Relaxed structures: BaMoO3

The amount of Ge in BaMoO3 was varied, by putting it in place of one Mo atom in cells of 35 and 20 atoms. In each cell the atoms and the lattice relaxed.

BaMoO3 (Pm-3m), relaxed in optB88-vdW (Quantum ESPRESSO):
{"group": "Pm-3m", "cell": {"a": 4.061}, "sites": [["Ba", "1a", 0, 0, 0], ["Mo", "1b", 0.5, 0.5, 0.5], ["O", "3c", 0, 0.5, 0.5]]}

BaMoO3 (Pm-3m), relaxed in SCAN (VASP):
{"group": "Pm-3m", "cell": {"a": 4.033}, "sites": [["Ba", "1a", 0, 0, 0], ["Mo", "1b", 0.5, 0.5, 0.5], ["O", "3c", 0, 0.5, 0.5]]}

Ge substituting for Mo in BaMoO3 (Pm-3m), 14.3% Ge, relaxed in r2SCAN (our DFT code):
{"group": "R-3", "cell": {"a": 15.051, "c": 6.967}, "sites": [["Ba", "3a", 0, 0, 0], ["Ba", "18f", 0.0466, 0.2339, 0.6641], ["Ge", "3b", 0, 0, 0.5], ["Mo", "18f", 0.0475, 0.2398, 0.1639], ["O", "9e", 0, 0.5, 0], ["O", "18f", 0.0225, 0.1143, 0.3397], ["O", "18f", 0.0244, 0.6199, 0.336], ["O", "18f", 0.0725, 0.8575, 0.0007]]}

Ge substituting for Mo in BaMoO3 (Pm-3m), 14.3% Ge, relaxed in PBEsol (our DFT code):
{"group": "R-3", "cell": {"a": 14.955, "c": 6.922}, "sites": [["Ba", "3a", 0, 0, 0], ["Ba", "18f", 0.0467, 0.2344, 0.6644], ["Ge", "3b", 0, 0, 0.5], ["Mo", "18f", 0.0475, 0.2397, 0.1641], ["O", "9e", 0, 0.5, 0], ["O", "18f", 0.0226, 0.1149, 0.3389], ["O", "18f", 0.0244, 0.6197, 0.3357], ["O", "18f", 0.0722, 0.8574, 0.0007]]}

Ge substituting for Mo in BaMoO3 (Pm-3m), 14.3% Ge, relaxed in HSE06 (our DFT code):
{"group": "R-3", "cell": {"a": 14.977, "c": 6.933}, "sites": [["Ba", "3a", 0, 0, 0], ["Ba", "18f", 0.0463, 0.2328, 0.6633], ["Ge", "3b", 0, 0, 0.5], ["Mo", "18f", 0.0474, 0.2407, 0.1629], ["O", "9e", 0, 0.5, 0], ["O", "18f", 0.0224, 0.1145, 0.3391], ["O", "18f", 0.0247, 0.6206, 0.3385], ["O", "18f", 0.0731, 0.8576, 0.001]]}

Ge substituting for Mo in BaMoO3 (Pm-3m), 25% Ge, relaxed in r2SCAN (our DFT code):
{"group": "Im-3m", "cell": {"a": 8.016}, "sites": [["Ba", "8c", 0.25, 0.25, 0.25], ["Ge", "2a", 0, 0, 0], ["Mo", "6b", 0, 0, 0.5], ["O", "12d", 0, 0.25, 0.5], ["O", "12e", 0, 0, 0.241]]}

Ge substituting for Mo in BaMoO3 (Pm-3m), 25% Ge, relaxed in PBEsol (our DFT code):
{"group": "Im-3m", "cell": {"a": 7.967}, "sites": [["Ba", "8c", 0.25, 0.25, 0.25], ["Ge", "2a", 0, 0, 0], ["Mo", "6b", 0, 0, 0.5], ["O", "12d", 0, 0.25, 0.5], ["O", "12e", 0, 0, 0.242]]}

Ge substituting for Mo in BaMoO3 (Pm-3m), 25% Ge, relaxed in optB88-vdW (Quantum ESPRESSO):
{"group": "Im-3m", "cell": {"a": 8.071}, "sites": [["Ba", "8c", 0.25, 0.25, 0.25], ["Ge", "2a", 0, 0, 0], ["Mo", "6b", 0, 0, 0.5], ["O", "12d", 0, 0.25, 0.5], ["O", "12e", 0, 0, 0.2421]]}

Ge substituting for Mo in BaMoO3 (Pm-3m), 25% Ge, relaxed in SCAN (VASP):
{"group": "Im-3m", "cell": {"a": 8.015}, "sites": [["Ba", "8c", 0.25, 0.25, 0.25], ["Ge", "2a", 0, 0, 0], ["Mo", "6b", 0, 0, 0.5], ["O", "12d", 0, 0.25, 0.5], ["O", "12e", 0, 0, 0.2415]]}

Ge substituting for Mo in BaMoO3 (Pm-3m), 25% Ge, relaxed in HSE06 (our DFT code):
{"group": "Im-3m", "cell": {"a": 7.975}, "sites": [["Ba", "8c", 0.25, 0.25, 0.25], ["Ge", "2a", 0, 0, 0], ["Mo", "6b", 0, 0, 0.5], ["O", "12d", 0, 0.25, 0.5], ["O", "12e", 0, 0, 0.242]]}
